Relaxed structures: RbIn5S8

In RbIn5S8, one S atom in 16 (site 4 of 4) was replaced by P, As or Br. All runs used one cell of 28 atoms, in which the atoms and the lattice relaxed.

RbIn5S8 (C2/m), relaxed in r2SCAN:
{"group": "C2/m", "cell": {"a": 19.123, "b": 3.884, "c": 9.346, "beta": 103.1}, "sites": [["In", "2d", 0, 0.5, 0.5], ["In", "4i", 0.1483, 0, 0.4223], ["In", "4i", 0.2112, 0, 0.8389], ["Rb", "2a", 0, 0, 0], ["S", "4i", 0.0736, 0.5, 0.2949], ["S", "4i", 0.0838, 0, 0.6313], ["S", "4i", 0.1655, 0.5, 0.9789], ["S", "4i", 0.2367, 0.5, 0.6531]]}

RbIn5S8 (C2/m), relaxed in PBEsol:
{"group": "C2/m", "cell": {"a": 18.999, "b": 3.855, "c": 9.232, "beta": 102.76}, "sites": [["In", "2d", 0, 0.5, 0.5], ["In", "4i", 0.1487, 0, 0.4224], ["In", "4i", 0.2108, 0, 0.8393], ["Rb", "2a", 0, 0, 0], ["S", "4i", 0.0738, 0.5, 0.2923], ["S", "4i", 0.0833, 0, 0.6332], ["S", "4i", 0.1649, 0.5, 0.982], ["S", "4i", 0.2344, 0.5, 0.6501]]}

P substituting for S (site 4 of 4) in RbIn5S8 (C2/m), 1 in 16, spin-polarized, relaxed in r2SCAN:
28
Lattice="-0.0214 7.7858 0.0064 1.9822 -0.0122 -9.0361 -9.635 -1.9205 -0.0781" pbc="T T T"
S -1.286 5.846 -8.992
S -1.255 1.943 -8.895
Rb 1.619 0.051 -8.803
In -2.467 0.004 -7.642
In -2.413 3.892 -7.609
S -6.775 3.884 -6.478
S -6.827 0.081 -6.435
S -3.262 1.933 -6.006
S -3.295 5.867 -6.002
S -0.352 -0.023 -5.702
S -0.424 3.913 -5.657
In -5.673 5.896 -5.388
In -5.592 1.977 -5.212
In -8.614 3.907 -4.68
In 0.958 1.947 -4.504
In -2.013 -0.073 -3.74
In -1.984 3.909 -3.619
S -7.371 1.982 -3.377
S -7.301 5.841 -3.439
S -4.437 0.047 -3.24
S -4.421 3.838 -3.244
S -0.844 1.896 -2.63
P -0.902 5.854 -2.459
In -5.31 5.839 -1.563
In -5.221 1.963 -1.504
S -6.404 0.002 -0.273
Rb -9.185 1.932 -0.187
S -6.378 3.904 -0.232

P substituting for S (site 4 of 4) in RbIn5S8 (C2/m), 1 in 16, spin-polarized, relaxed in PBEsol:
28
Lattice="0.0024 7.7644 0.0033 1.8203 -0.0031 -8.8303 -9.5192 -1.9442 -0.2215" pbc="T T T"
Rb -7.545 -1.895 -9.027
S -1.342 1.931 -8.839
In -2.471 0.012 -7.526
In -2.458 3.856 -7.52
S -6.818 0.013 -6.445
S -6.82 3.865 -6.444
S -3.27 1.931 -5.893
S -3.262 5.821 -5.938
S -0.451 -0.024 -5.609
S -0.463 3.902 -5.602
In -5.637 1.939 -5.264
In -5.651 5.819 -5.333
In 0.853 1.943 -4.417
In 0.886 5.821 -4.383
In -2.059 -0.052 -3.633
In -2.046 3.932 -3.608
S -7.347 1.933 -3.383
S -7.312 5.825 -3.412
S -4.496 0.021 -3.294
S -4.481 3.853 -3.294
S -0.923 1.932 -2.556
P -1.012 5.83 -2.333
In -5.227 1.942 -1.564
In -5.24 5.815 -1.609
S -6.328 -0.016 -0.274
Rb -9.207 1.901 -0.265
S -6.321 3.89 -0.263
S -3.124 5.821 -0.122

As substituting for S (site 4 of 4) in RbIn5S8 (C2/m), 1 in 16, spin-polarized, relaxed in r2SCAN:
28
Lattice="-0.0369 7.805 0.0102 1.9907 -0.0201 -9.0525 -9.6386 -1.9065 -0.0719" pbc="T T T"
S -1.305 5.864 -9.014
S -1.261 1.947 -8.92
Rb 1.597 0.086 -8.755
In -2.466 0.007 -7.661
In -2.41 3.9 -7.625
S -6.763 3.915 -6.483
S -6.814 0.106 -6.418
S -3.261 1.938 -6.021
S -3.3 5.888 -6.013
S -0.341 -0.02 -5.73
S -0.427 3.914 -5.684
In -5.674 5.936 -5.377
In -5.586 2.015 -5.191
In -8.626 3.929 -4.72
In 0.964 1.948 -4.508
In -2.022 -0.068 -3.777
In -1.987 3.894 -3.641
S -7.395 2.008 -3.377
S -7.32 5.857 -3.441
S -4.449 0.052 -3.251
S -4.432 3.838 -3.258
S -0.845 1.888 -2.649
As -0.916 5.872 -2.36
In -5.341 5.862 -1.565
In -5.235 1.974 -1.51
S -6.412 0.008 -0.277
S -6.385 3.917 -0.232
Rb -9.155 1.921 -0.144

As substituting for S (site 4 of 4) in RbIn5S8 (C2/m), 1 in 16, spin-polarized, relaxed in PBEsol:
28
Lattice="-0.0013 7.7818 0.0081 1.8305 -0.0096 -8.8496 -9.5326 -1.9441 -0.2152" pbc="T T T"
Rb -7.614 -1.856 -8.959
S -1.344 1.922 -8.861
In -2.474 0.005 -7.547
In -2.448 3.856 -7.538
S -6.809 0.027 -6.428
S -6.803 3.874 -6.449
S -3.267 1.927 -5.907
S -3.263 5.831 -5.948
S -0.437 -0.019 -5.642
S -0.461 3.902 -5.628
In -5.649 5.839 -5.326
In -5.629 1.954 -5.233
In 0.864 1.947 -4.42
In 0.892 5.831 -4.433
In -2.072 -0.034 -3.682
In -2.054 3.915 -3.641
S -7.373 1.947 -3.379
S -7.324 5.832 -3.415
S -4.512 0.027 -3.301
S -4.494 3.848 -3.303
S -0.922 1.929 -2.578
As -1.034 5.844 -2.248
In -5.235 1.944 -1.564
In -5.272 5.825 -1.614
S -6.339 -0.02 -0.276
S -6.326 3.894 -0.258
Rb -9.123 1.888 -0.242
S -3.153 5.835 -0.129

Br substituting for S (site 4 of 4) in RbIn5S8 (C2/m), 1 in 16, relaxed in r2SCAN:
28
Lattice="-0.0696 7.7205 0.1529 2.3376 -0.2004 -9.3225 -9.7233 -1.8411 0.2332" pbc="T T T"
Rb 2.026 -0.129 -9.144
S -0.901 1.637 -9.046
S -0.96 5.559 -8.981
In -2.013 -0.32 -7.781
In -1.934 3.552 -7.751
S -6.668 0.085 -6.168
S -6.554 3.92 -6.189
S -0.087 -0.078 -5.88
S -3.109 1.939 -5.915
S -0.163 3.828 -5.776
S -3.105 5.849 -5.695
In -5.485 1.971 -4.883
In -5.517 5.893 -4.861
In 1.134 1.857 -4.559
In -8.472 3.886 -4.501
In -2.118 0.05 -4.226
In -2.131 3.643 -4.11
S -4.412 -0.046 -3.093
S -7.429 1.968 -3.067
S -4.417 3.765 -3.039
S -7.407 5.742 -3.03
S -0.875 1.805 -2.833
Br -0.961 5.699 -2.521
In -5.32 1.935 -1.291
In -5.409 5.808 -1.208
S -6.43 -0.008 0.026
S -6.394 3.847 0.12
Rb -9.229 1.989 0.217

Br substituting for S (site 4 of 4) in RbIn5S8 (C2/m), 1 in 16, relaxed in PBEsol:
28
Lattice="-0.0577 7.6611 0.1048 2.275 -0.1401 -9.2005 -9.6633 -1.8421 0.1918" pbc="T T T"
Rb 1.864 -0.072 -8.957
S -0.952 1.727 -8.962
S -1.008 5.612 -8.935
In -2.088 -0.2 -7.686
In -2.007 3.648 -7.666
S -6.638 0.073 -6.171
S -6.517 3.873 -6.22
S -3.084 1.909 -5.875
S -0.101 -0.059 -5.831
S -0.167 3.806 -5.747
S -3.068 5.779 -5.696
In -5.461 1.946 -4.885
In -5.48 5.834 -4.901
In -8.426 3.852 -4.529
In -8.543 0.012 -4.327
In -2.099 0.056 -4.156
In -2.107 3.624 -4.06
S -4.41 -0.037 -3.092
S -7.383 1.958 -3.077
S -4.416 3.75 -3.059
S -7.349 5.699 -3.076
S -0.858 1.809 -2.771
Br -0.936 5.681 -2.507
In -5.294 1.945 -1.304
In -5.381 5.779 -1.254
S -6.426 0.018 -0.002
Rb -9.154 1.961 0.148
S -6.392 3.847 0.083
